Relaxed structures: BeAg2GeSe4

In BeAg2GeSe4, every Ge atom was replaced by Ti or Pb. Each began in the structure of BeAg2GeSe4, and the atoms and the lattice relaxed within its symmetry.

BeAg2GeSe4 (I-4), relaxed in AM05 (VASP):
{"group": "I-4", "cell": {"a": 5.844, "c": 10.598}, "sites": [["Ag", "2a", 0, 0, 0], ["Ag", "2d", 0, 0.5, 0.75], ["Be", "2b", 0, 0, 0.5], ["Ge", "2c", 0, 0.5, 0.25], ["Se", "8g", 0.2082, 0.2397, 0.3822]]}

BeAg2GeSe4 (I-4), relaxed in r2SCAN+rVV10 (our DFT code):
{"group": "I-4", "cell": {"a": 5.913, "c": 10.363}, "sites": [["Ag", "2a", 0, 0, 0], ["Ag", "2d", 0, 0.5, 0.75], ["Be", "2b", 0, 0, 0.5], ["Ge", "2c", 0, 0.5, 0.25], ["Se", "8g", 0.2032, 0.241, 0.3819]]}

BeAg2GeSe4 (I-4), relaxed in SCAN+rVV10 (VASP):
{"group": "I-4", "cell": {"a": 5.892, "c": 10.423}, "sites": [["Ag", "2a", 0, 0, 0], ["Ag", "2d", 0, 0.5, 0.75], ["Be", "2b", 0, 0, 0.5], ["Ge", "2c", 0, 0.5, 0.25], ["Se", "8g", 0.2048, 0.2403, 0.3822]]}

BeAg2GeSe4 (I-4), relaxed in HISS+SOC (our DFT code):
{"group": "I-4", "cell": {"a": 5.922, "c": 10.43}, "sites": [["Ag", "2a", 0, 0, 0], ["Ag", "2d", 0, 0.5, 0.75], ["Be", "2b", 0, 0, 0.5], ["Ge", "2c", 0, 0.5, 0.25], ["Se", "8g", 0.1989, 0.2431, 0.381]]}

BeAg2TiSe4 (I-4), relaxed in PBEsol (our DFT code):
{"group": "I-4", "cell": {"a": 5.743, "c": 10.923}, "sites": [["Ag", "2a", 0, 0, 0], ["Ag", "2d", 0, 0.5, 0.75], ["Be", "2b", 0, 0, 0.5], ["Se", "8g", 0.2061, 0.2361, 0.3812], ["Ti", "2c", 0, 0.5, 0.25]]}

BeAg2TiSe4 (I-4), relaxed in AM05 (VASP):
{"group": "I-4", "cell": {"a": 5.763, "c": 10.957}, "sites": [["Ag", "2a", 0, 0, 0], ["Ag", "2d", 0, 0.5, 0.75], ["Be", "2b", 0, 0, 0.5], ["Se", "8g", 0.2058, 0.2366, 0.381], ["Ti", "2c", 0, 0.5, 0.25]]}

BeAg2TiSe4 (I-4), relaxed in r2SCAN+rVV10 (our DFT code):
{"group": "I-4", "cell": {"a": 5.829, "c": 10.816}, "sites": [["Ag", "2a", 0, 0, 0], ["Ag", "2d", 0, 0.5, 0.75], ["Be", "2b", 0, 0, 0.5], ["Se", "8g", 0.2028, 0.2366, 0.3808], ["Ti", "2c", 0, 0.5, 0.25]]}

BeAg2TiSe4 (I-4), relaxed in SCAN+rVV10 (VASP):
{"group": "I-4", "cell": {"a": 5.805, "c": 10.87}, "sites": [["Ag", "2a", 0, 0, 0], ["Ag", "2d", 0, 0.5, 0.75], ["Be", "2b", 0, 0, 0.5], ["Se", "8g", 0.2039, 0.2364, 0.3809], ["Ti", "2c", 0, 0.5, 0.25]]}

BeAg2TiSe4 (I-4), relaxed in HSE06 (our DFT code):
{"group": "I-4", "cell": {"a": 5.873, "c": 10.87}, "sites": [["Ag", "2a", 0, 0, 0], ["Ag", "2d", 0, 0.5, 0.75], ["Be", "2b", 0, 0, 0.5], ["Se", "8g", 0.1985, 0.2376, 0.3804], ["Ti", "2c", 0, 0.5, 0.25]]}

BeAg2TiSe4 (I-4), relaxed in HISS+SOC (our DFT code):
{"group": "I-4", "cell": {"a": 5.869, "c": 10.819}, "sites": [["Ag", "2a", 0, 0, 0], ["Ag", "2d", 0, 0.5, 0.75], ["Be", "2b", 0, 0, 0.5], ["Se", "8g", 0.1979, 0.2382, 0.3803], ["Ti", "2c", 0, 0.5, 0.25]]}

BeAg2PbSe4 (I-4), relaxed in AM05 (VASP):
{"group": "I-4", "cell": {"a": 5.917, "c": 11.33}, "sites": [["Ag", "2a", 0, 0, 0], ["Ag", "2d", 0, 0.5, 0.75], ["Be", "2b", 0, 0, 0.5], ["Pb", "2c", 0, 0.5, 0.25], ["Se", "8g", 0.2157, 0.7689, 0.6078]]}

BeAg2PbSe4 (I-4), relaxed in r2SCAN+rVV10 (our DFT code):
{"group": "I-4", "cell": {"a": 5.971, "c": 11.145}, "sites": [["Ag", "2a", 0, 0, 0], ["Ag", "2d", 0, 0.5, 0.75], ["Be", "2b", 0, 0, 0.5], ["Pb", "2c", 0, 0.5, 0.25], ["Se", "8g", 0.2174, 0.774, 0.6084]]}

BeAg2PbSe4 (I-4), relaxed in SCAN+rVV10 (VASP):
{"group": "I-4", "cell": {"a": 5.955, "c": 11.161}, "sites": [["Ag", "2a", 0, 0, 0], ["Ag", "2d", 0, 0.5, 0.75], ["Be", "2b", 0, 0, 0.5], ["Pb", "2c", 0, 0.5, 0.25], ["Se", "8g", 0.2172, 0.773, 0.6083]]}

BeAg2PbSe4 (I-4), relaxed in HSE06 (our DFT code):
{"group": "I-4", "cell": {"a": 6.014, "c": 11.186}, "sites": [["Ag", "2a", 0, 0, 0], ["Ag", "2d", 0, 0.5, 0.75], ["Be", "2b", 0, 0, 0.5], ["Pb", "2c", 0, 0.5, 0.25], ["Se", "8g", 0.2202, 0.7793, 0.6095]]}

BeAg2PbSe4 (I-4), relaxed in HISS+SOC (our DFT code):
{"group": "I-4", "cell": {"a": 6.001, "c": 11.075}, "sites": [["Ag", "2a", 0, 0, 0], ["Ag", "2d", 0, 0.5, 0.75], ["Be", "2b", 0, 0, 0.5], ["Pb", "2c", 0, 0.5, 0.25], ["Se", "8g", 0.2182, 0.2226, 0.3894]]}

BeAg2PbSe4 (I-4), held on the lattice of BeAg2GeSe4, relaxed in r2SCAN (our DFT code):
{"group": "I-4", "cell": {"a": 5.936, "c": 10.447}, "sites": [["Ag", "2a", 0, 0, 0], ["Ag", "2d", 0, 0.5, 0.75], ["Be", "2b", 0, 0, 0.5], ["Pb", "2c", 0, 0.5, 0.25], ["Se", "8g", 0.2166, 0.7739, 0.6072]]}

BeAg2PbSe4 (I-4), held on the lattice of BeAg2GeSe4, relaxed in PBEsol (our DFT code):
{"group": "I-4", "cell": {"a": 5.829, "c": 10.548}, "sites": [["Ag", "2a", 0, 0, 0], ["Ag", "2d", 0, 0.5, 0.75], ["Be", "2b", 0, 0, 0.5], ["Pb", "2c", 0, 0.5, 0.25], ["Se", "8g", 0.2146, 0.7689, 0.6063]]}

BeAg2PbSe4 (I-4), held on the lattice of BeAg2GeSe4, relaxed in AM05 (VASP):
{"group": "I-4", "cell": {"a": 5.844, "c": 10.598}, "sites": [["Ag", "2a", 0, 0, 0], ["Ag", "2d", 0, 0.5, 0.75], ["Be", "2b", 0, 0, 0.5], ["Pb", "2c", 0, 0.5, 0.25], ["Se", "8g", 0.2152, 0.7691, 0.6066]]}

BeAg2PbSe4 (I-4), held on the lattice of BeAg2GeSe4, relaxed in r2SCAN+rVV10 (our DFT code):
{"group": "I-4", "cell": {"a": 5.913, "c": 10.362}, "sites": [["Ag", "2a", 0, 0, 0], ["Ag", "2d", 0, 0.5, 0.75], ["Be", "2b", 0, 0, 0.5], ["Pb", "2c", 0, 0.5, 0.25], ["Se", "8g", 0.2164, 0.7733, 0.607]]}

BeAg2PbSe4 (I-4), held on the lattice of BeAg2GeSe4, relaxed in SCAN+rVV10 (VASP):
{"group": "I-4", "cell": {"a": 5.892, "c": 10.425}, "sites": [["Ag", "2a", 0, 0, 0], ["Ag", "2d", 0, 0.5, 0.75], ["Be", "2b", 0, 0, 0.5], ["Pb", "2c", 0, 0.5, 0.25], ["Se", "8g", 0.2162, 0.7724, 0.6071]]}

BeAg2PbSe4 (I-4), held on the lattice of BeAg2GeSe4, relaxed in HSE06 (our DFT code):
{"group": "I-4", "cell": {"a": 5.937, "c": 10.491}, "sites": [["Ag", "2a", 0, 0, 0], ["Ag", "2d", 0, 0.5, 0.75], ["Be", "2b", 0, 0, 0.5], ["Pb", "2c", 0, 0.5, 0.25], ["Se", "8g", 0.2185, 0.7772, 0.6081]]}

BeAg2PbSe4 (I-4), held on the lattice of BeAg2GeSe4, relaxed in HISS+SOC (our DFT code):
{"group": "I-4", "cell": {"a": 5.923, "c": 10.429}, "sites": [["Ag", "2a", 0, 0, 0], ["Ag", "2d", 0, 0.5, 0.75], ["Be", "2b", 0, 0, 0.5], ["Pb", "2c", 0, 0.5, 0.25], ["Se", "8g", 0.2205, 0.2207, 0.3908]]}
